Relaxed structures: CdHgTe2

In CdHgTe2, one Hg atom in 9 was replaced by Mg or Ag. All runs used one cell of 36 atoms, in which the atoms and the lattice relaxed.

CdHgTe2 (P3m1), relaxed in r2SCAN+SOC (our DFT code):
{"group": "P3m1", "cell": {"a": 4.631, "c": 7.596}, "sites": [["Cd", "1a", 0, 0, 0.4996], ["Hg", "1b", "1/3", "2/3", 0.0004], ["Te", "1a", 0, 0, 0.875], ["Te", "1b", "1/3", "2/3", 0.375]]}

CdHgTe2 (P3m1), relaxed in HSE12s (VASP):
{"group": "P3m1", "cell": {"a": 4.639, "c": 7.579}, "sites": [["Cd", "1c", "2/3", "1/3", 0.5003], ["Hg", "1a", 0, 0, 0.9992], ["Te", "1a", 0, 0, 0.6257], ["Te", "1c", "2/3", "1/3", 0.1248]]}

Mg substituting for Hg in CdHgTe2 (P3m1), 1 in 9, relaxed in r2SCAN (our DFT code):
{"group": "R3m", "cell": {"a": 13.897, "c": 22.801}, "sites": [["Cd", "9b", 0.1108, 0.2216, 0.1108], ["Cd", "9b", 0.1111, 0.2222, 0.7781], ["Cd", "9b", 0.1111, 0.5555, 0.1107], ["Hg", "3a", 0, 0, 0.278], ["Hg", "3a", 0, 0, 0.6114], ["Hg", "18c", 0.0002, 0.333, 0.9447], ["Mg", "3a", 0, 0, 0.9451], ["Te", "3a", 0, 0, 0.068], ["Te", "3a", 0, 0, 0.403], ["Te", "3a", 0, 0, 0.7363], ["Te", "9b", 0.1095, 0.2191, 0.903], ["Te", "9b", 0.111, 0.5555, 0.9024], ["Te", "9b", 0.1111, 0.5555, 0.2356], ["Te", "18c", 0.0002, 0.3334, 0.7364]]}

Mg substituting for Hg in CdHgTe2 (P3m1), 1 in 9, relaxed in PBEsol (our DFT code):
{"group": "R3m", "cell": {"a": 13.764, "c": 22.579}, "sites": [["Cd", "9b", 0.111, 0.222, 0.111], ["Cd", "9b", 0.1111, 0.5555, 0.4446], ["Cd", "9b", 0.1111, 0.5556, 0.1107], ["Hg", "3a", 0, 0, 0.2777], ["Hg", "3a", 0, 0, 0.6113], ["Hg", "18c", 0.0003, 0.3336, 0.6112], ["Mg", "3a", 0, 0, 0.9452], ["Te", "3a", 0, 0, 0.0689], ["Te", "3a", 0, 0, 0.4029], ["Te", "3a", 0, 0, 0.7364], ["Te", "9b", 0.1101, 0.2202, 0.9028], ["Te", "9b", 0.1108, 0.5554, 0.9026], ["Te", "9b", 0.1111, 0.2221, 0.569], ["Te", "18c", 0.0001, 0.3334, 0.7364]]}

Mg substituting for Hg in CdHgTe2 (P3m1), 1 in 9, relaxed in HSE06 (VASP):
{"group": "R3m", "cell": {"a": 13.896, "c": 22.747}, "sites": [["Cd", "9b", 0.1107, 0.2214, 0.1109], ["Cd", "9b", 0.111, 0.5555, 0.111], ["Cd", "9b", 0.1111, 0.2222, 0.778], ["Hg", "3a", 0, 0, 0.2781], ["Hg", "3a", 0, 0, 0.6113], ["Hg", "18c", 0.0002, 0.3338, 0.6113], ["Mg", "3a", 0, 0, 0.9446], ["Te", "3a", 0, 0, 0.0676], ["Te", "3a", 0, 0, 0.4028], ["Te", "3a", 0, 0, 0.736], ["Te", "9b", 0.1097, 0.2194, 0.9032], ["Te", "9b", 0.1111, 0.5555, 0.236], ["Te", "9b", 0.1111, 0.5555, 0.9027], ["Te", "18c", 0.0002, 0.3334, 0.7361]]}

Mg substituting for Hg in CdHgTe2 (P3m1), 1 in 9, relaxed in HSE12s (VASP):
{"group": "R3m", "cell": {"a": 13.896, "c": 22.745}, "sites": [["Cd", "9b", 0.1107, 0.2214, 0.1109], ["Cd", "9b", 0.111, 0.5555, 0.111], ["Cd", "9b", 0.1111, 0.2222, 0.778], ["Hg", "3a", 0, 0, 0.2782], ["Hg", "3a", 0, 0, 0.6113], ["Hg", "18c", 0.0002, 0.3338, 0.6113], ["Mg", "3a", 0, 0, 0.9445], ["Te", "3a", 0, 0, 0.0675], ["Te", "3a", 0, 0, 0.4027], ["Te", "3a", 0, 0, 0.7359], ["Te", "9b", 0.1097, 0.2194, 0.9032], ["Te", "9b", 0.111, 0.5555, 0.2362], ["Te", "9b", 0.1111, 0.5556, 0.9028], ["Te", "18c", 0.0002, 0.3334, 0.7361]]}

Mg substituting for Hg in CdHgTe2 (P3m1), 1 in 9, relaxed in LDA (CP2K):
{"group": "R3m", "cell": {"a": 13.679, "c": 22.468}, "sites": [["Cd", "9b", 0.111, 0.2221, 0.778], ["Cd", "9b", 0.1111, 0.2221, 0.111], ["Cd", "9b", 0.1111, 0.2222, 0.4442], ["Hg", "3a", 0, 0, 0.2779], ["Hg", "3a", 0, 0, 0.6111], ["Hg", "18c", 0, 0.3334, 0.2781], ["Mg", "3a", 0, 0, 0.9448], ["Te", "3a", 0, 0, 0.0689], ["Te", "3a", 0, 0, 0.4028], ["Te", "3a", 0, 0, 0.7361], ["Te", "9b", 0.1104, 0.2209, 0.9027], ["Te", "9b", 0.1109, 0.5555, 0.9024], ["Te", "9b", 0.1111, 0.5556, 0.2357], ["Te", "18c", 0.0001, 0.3333, 0.7363]]}

Ag substituting for Hg in CdHgTe2 (P3m1), 1 in 9, relaxed in r2SCAN (our DFT code):
{"group": "R3m", "cell": {"a": 13.866, "c": 22.772}, "sites": [["Ag", "3a", 0, 0, 0.2789], ["Cd", "9b", 0.1092, 0.5546, 0.7781], ["Cd", "9b", 0.1093, 0.2186, 0.4446], ["Cd", "9b", 0.1109, 0.5554, 0.4446], ["Hg", "3a", 0, 0, 0.6109], ["Hg", "3a", 0, 0, 0.946], ["Hg", "18c", 0.0021, 0.3382, 0.9439], ["Te", "3a", 0, 0, 0.0704], ["Te", "3a", 0, 0, 0.4008], ["Te", "3a", 0, 0, 0.7363], ["Te", "9b", 0.1081, 0.2162, 0.2358], ["Te", "9b", 0.1104, 0.5552, 0.2363], ["Te", "9b", 0.1107, 0.5553, 0.5697], ["Te", "18c", 0.0002, 0.3342, 0.0693]]}

Ag substituting for Hg in CdHgTe2 (P3m1), 1 in 9, relaxed in PBEsol (our DFT code):
{"group": "R3m", "cell": {"a": 13.721, "c": 22.529}, "sites": [["Ag", "3a", 0, 0, 0.9453], ["Cd", "9b", 0.1092, 0.2184, 0.1112], ["Cd", "9b", 0.1093, 0.5547, 0.4451], ["Cd", "9b", 0.1108, 0.5554, 0.1113], ["Hg", "3a", 0, 0, 0.2776], ["Hg", "3a", 0, 0, 0.6126], ["Hg", "18c", 0.0019, 0.338, 0.6106], ["Te", "3a", 0, 0, 0.0666], ["Te", "3a", 0, 0, 0.403], ["Te", "3a", 0, 0, 0.7371], ["Te", "9b", 0.1076, 0.2151, 0.9028], ["Te", "9b", 0.1105, 0.5552, 0.9028], ["Te", "9b", 0.1107, 0.5553, 0.2363], ["Te", "18c", 0.0003, 0.3342, 0.736]]}

Ag substituting for Hg in CdHgTe2 (P3m1), 1 in 9, relaxed in r2SCAN+SOC (our DFT code):
{"group": "R3m", "cell": {"a": 13.841, "c": 22.754}, "sites": [["Ag", "3a", 0, 0, 0.9452], ["Cd", "9b", 0.1091, 0.5546, 0.4447], ["Cd", "9b", 0.1093, 0.2186, 0.1113], ["Cd", "9b", 0.1108, 0.5554, 0.1114], ["Hg", "3a", 0, 0, 0.2778], ["Hg", "3a", 0, 0, 0.6127], ["Hg", "18c", 0.0018, 0.338, 0.6107], ["Te", "3a", 0, 0, 0.0674], ["Te", "3a", 0, 0, 0.4028], ["Te", "3a", 0, 0, 0.7368], ["Te", "9b", 0.1085, 0.217, 0.9025], ["Te", "9b", 0.1106, 0.5553, 0.9032], ["Te", "9b", 0.1106, 0.5553, 0.2366], ["Te", "18c", 0.0001, 0.3343, 0.7357]]}

Ag substituting for Hg in CdHgTe2 (P3m1), 1 in 9, relaxed in LDA (CP2K):
{"group": "R3m", "cell": {"a": 13.637, "c": 22.423}, "sites": [["Ag", "3a", 0, 0, 0.2785], ["Cd", "9b", 0.1092, 0.2184, 0.4447], ["Cd", "9b", 0.1092, 0.5546, 0.7784], ["Cd", "9b", 0.1107, 0.5553, 0.4448], ["Hg", "3a", 0, 0, 0.6113], ["Hg", "3a", 0, 0, 0.9459], ["Hg", "18c", 0.0018, 0.3378, 0.9439], ["Te", "3a", 0, 0, 0.0703], ["Te", "3a", 0, 0, 0.3999], ["Te", "3a", 0, 0, 0.7364], ["Te", "9b", 0.1076, 0.2153, 0.236], ["Te", "9b", 0.1106, 0.5553, 0.5696], ["Te", "9b", 0.1106, 0.5553, 0.2362], ["Te", "18c", 0.0003, 0.3343, 0.0692]]}
